Computed properties of In6GaP2As5 (R3m)

The starting structure is that of InAs (F-43m), with 1/7 of the In replaced by Ga and 2/7 of the As replaced by P in one ordered arrangement.

VASP relaxed the cell in PBEsol, with PBE PAW potentials (P, Ga_d, As, In_d), a 520 eV cutoff, Gaussian smearing of 0.1 eV. A copy was also relaxed with the machine-learned potential PET-MAD-S 1.6.

Computing times, on virtual CPUs of a shared server
Method | k-points | One run
PBEsol (VASP) | 8×8×8 | 2.4 min on 16 CPUs
PET-MAD-S 1.6 | n/a | under 1 s on 1 CPU
One run is the wall time to compute the 14-atom cell from scratch, at fixed geometry with those k-points, plus any analysis of its bands, orbitals and charges, which differs between methods.

The formation energy's elemental references include orthorhombic P.

Method | Formation energy (eV/atom) | Volume per atom (Å³) | Bulk modulus (GPa)
PBEsol | −0.201 | 26.62 | n/a
PET-MAD-S 1.6 | −0.374 | 26.85 | 59

It has no band gap in PBEsol.

At 0 K, PET-MAD-S 1.6 finds no imaginary vibration in a supercell of 56 atoms.

The crystal is trigonal (R3m). Its primitive cell in extended XYZ format, in Å:
14
Lattice="2.1103 3.6551 0 2.1103 -3.6551 0 0 2.4368 -24.1576" pbc="T T T"
P 2.11 3.655 -10.401
P 2.11 1.218 -17.322
Ga 2.11 -1.218 -21.514
As 2.11 -1.218 -23.968
As 2.11 -1.218 -3.365
As 2.11 1.218 -6.923
As 2.11 -1.218 -13.847
As 2.11 3.655 -20.784
In 2.11 -1.218 -0.736
In 2.11 1.218 -4.296
In 2.11 3.655 -7.855
In 2.11 -1.218 -11.216
In 2.11 1.218 -14.776
In 2.11 3.655 -18.139

Ga has 4 As at 2.45 to 2.54 Å.